LaPdAl3 (I4mm)

LaPdAl3 was modelled from LaAuAl3 (I4mm) by replacing Au by Cu, then replacing Cu by Pd.

PBE: plane-wave DFT, gave the structure
PET-MAD-S 1.6: machine-learned potential, relaxed for itself

Computing times, on virtual CPUs of a shared Intel Xeon (Granite Rapids) server
Method | k-points | One run
PBE | 8×8×8 | 30 s on 1 CPU
r2SCAN | 8×8×8 | 32 s on 1 CPU
PET-MAD-S 1.6 | n/a | under 1 s on 1 CPU
One run is the wall time to compute the 5-atom cell from scratch, at fixed geometry with those k-points, plus any analysis of its bands, orbitals and charges, which differs between methods.

The density of states is a broadened average over interpolated bands, and can be 20% or more from the value at the Fermi level itself.

Property | PBE | PET-MAD-S 1.6
Formation energy (eV/atom) | −0.714 | −0.764
Volume per atom (Å³) | 20.65 | 20.37
Bulk modulus (GPa) | 85 | 77
Density of states at E_F (states/eV per atom) | 0.50 | n/a
Shear modulus (GPa) | 42 | 36
Debye temperature from elasticity (K) | 341 | 319
Highest phonon at Γ (cm⁻¹) | 313 | 302

It has no band gap in PBE.

At 0 K, PBE finds no imaginary vibration at the zone centre.

The crystal is tetragonal (I4mm). Its primitive cell in JSON:
{"lattice_angstrom": [[0.0, -4.3693, 0.0], [-4.3693, 0.0, 0.0], [2.1847, -2.1847, -5.4093]], "species": ["Al", "Al", "Al", "La", "Pd"], "fractional": [[0.4003, 0.5997, 0.1995], [0.2468, 0.2532, 0.5064], [0.7468, 0.7532, 0.5064], [0.9911, 0.0089, 0.0179], [0.6311, 0.3689, 0.7378]]}